Orthorhombic TaAgInSn from first principles

TaAgInSn was built from ZrAgInSn (Pmmm) by replacing Zr by Ta.

The geometry is from r2SCAN (our DFT code, 500 eV cutoff) under symmetry constraints. Values from PBEsol (our DFT code) follow a separate relaxation.

Computing times, on virtual CPUs of a shared AMD EPYC server
Method | k-points | One run
r2SCAN (our DFT code) | 9×9×8 | 46 s on 1 CPU
PBEsol (our DFT code) | 9×9×8 | 30 s on 1 CPU
r2SCAN+SOC (our DFT code) | 9×9×8 | 1.7 min on 1 CPU
OFR2 (VASP) | 9×9×8 | not given
HSE06 (our DFT code) | 7×7×7 | 54 s on 2 CPUs
One run is the wall time to compute the 4-atom cell from scratch, at fixed geometry with those k-points, plus any analysis of its bands, orbitals and charges, which differs between methods.

A machine-learned potential finds that this structure, once disturbed, distorts and gains at least 95 meV per atom. The plasma energy is the unscreened one, from the bands' slopes on the Fermi surface, which was sampled on a fine grid of its own, and not on the k-mesh. It is not the plasmon's energy, which is shifted by transitions between bands. Among metals that have been measured, Drude fits to optical data mostly come within 10% of such values for simple and noble metals. They are up to about 40% lower for transition metals and their compounds, and lower still for strongly correlated ones. The mean over directions is a root mean square. Spin-orbit coupling can matter with Ta: in tests on metals with 5d elements, it lowered the plasma energy by 5% typically and 17% at most. The product ρλ of resistivity and mean free path follows from the Fermi surface alone, which was sampled on a fine grid of its own, and not on the k-mesh. It assumes one mean free path λ for all electrons, and gives neither ρ nor λ by itself. The smaller it is, the less resistivity a thin film's or wire's surfaces add. As a guide to real films it is rough: among metals that have been measured, fits to resistivity against thickness match it for some, and are larger for most, at times tenfold. The mean over directions is a harmonic one. Spin-orbit coupling can matter with Ta: in tests on W and Pt, it raised ρλ by 10 to 25%.

The crystal is orthorhombic (Pmmm). Its primitive cell in extended XYZ format, in Å:
4
Lattice="3.8537 0 0 0 4.4374 0 0 0 4.6036" pbc="T T T"
Ta 0 0 0
Ag 0 2.219 2.302
In 1.927 0 2.302
Sn 1.927 2.219 0

Property | Method and value
Formation energy (eV/atom) | r2SCAN gives 0.283, PBEsol gives 0.203
Volume per atom (Å³) | r2SCAN gives 19.68, PBEsol gives 19.25
Drude plasma energy (mean over directions), in eV | r2SCAN gives 5.50, PBEsol gives 5.42
Resistivity times mean free path, ρλ (mean over directions), in 10⁻¹⁶ Ω m² | r2SCAN gives 10.8, PBEsol gives 11.0

It has no band gap in r2SCAN. It has none in HSE06 either.

At 0 K, PBEsol finds no imaginary vibration at the zone centre, though the machine-learned potential PET-OMAD-S finds a vibration that is very soft or unstable. In r2SCAN it is unstable against its elements.